Ni2Cu5 (C2/c)

Ni2Cu5 was built from Pd2Cu5 (C2/c) by replacing Pd by Ni.

Method
r2SCAN: meta-GGA DFT (VASP), gave the structure
PBEsol: plane-wave DFT (GPAW), relaxed for itself
SevenNet-l3i5: machine-learned potential, relaxed for itself

Computing times, on virtual CPUs of a shared Intel Xeon server
Method | k-points | One run
r2SCAN (VASP) | 8×8×5 | not given
PBEsol (GPAW) | 8×8×5 | 5.4 min on 8 CPUs
SevenNet-l3i5 | n/a | 1.3 s on 1 CPU
One run is the wall time to compute the 14-atom cell from scratch, at fixed geometry with those k-points, plus any analysis of its bands, orbitals and charges, which differs between methods.

The properties listed below are for a state with no moment on Ni. The density of states is a broadened average over interpolated bands, and can be 20% or more from the value at the Fermi level itself.

Properties
Formation energy (eV/atom): r2SCAN gives 0.038, PBEsol gives 0.026, SevenNet-l3i5 gives 0.012
Volume per atom (Å³): r2SCAN gives 11.14, PBEsol gives 11.10, SevenNet-l3i5 gives 11.45
Bulk modulus (GPa): SevenNet-l3i5 gives 163
Density of states within 0.4 eV of E_F (states/eV per atom): r2SCAN gives 0.68, PBEsol gives 0.76

It has no band gap in r2SCAN, and the states at the Fermi level are mainly Ni d and Cu d.

Stability
At 0 K, SevenNet-l3i5 finds no imaginary vibration at the zone centre. In r2SCAN it is unstable against its elements.

Structure
The crystal is monoclinic (C2/c). Its primitive cell in extended XYZ format, in Å:
14
Lattice="5.5559 -2.1675 0.0016 5.5559 2.1675 0.0016 -0.2925 0 6.4772" pbc="T T T"
Cu 5.336 0.726 4.86
Cu 5.483 -0.726 1.621
Cu 6.846 -0.724 6.248
Cu 3.973 0.724 0.232
Cu 3.827 -0.724 3.471
Cu 6.992 0.724 3.01
Cu 2.288 0.715 2.085
Cu 8.531 -0.715 4.396
Cu 8.677 0.715 1.157
Cu 2.142 -0.715 5.323
Ni 6.154 -1.45 3.937
Ni 4.665 1.45 2.543
Ni 4.519 -1.45 5.782
Ni 6.301 1.45 0.699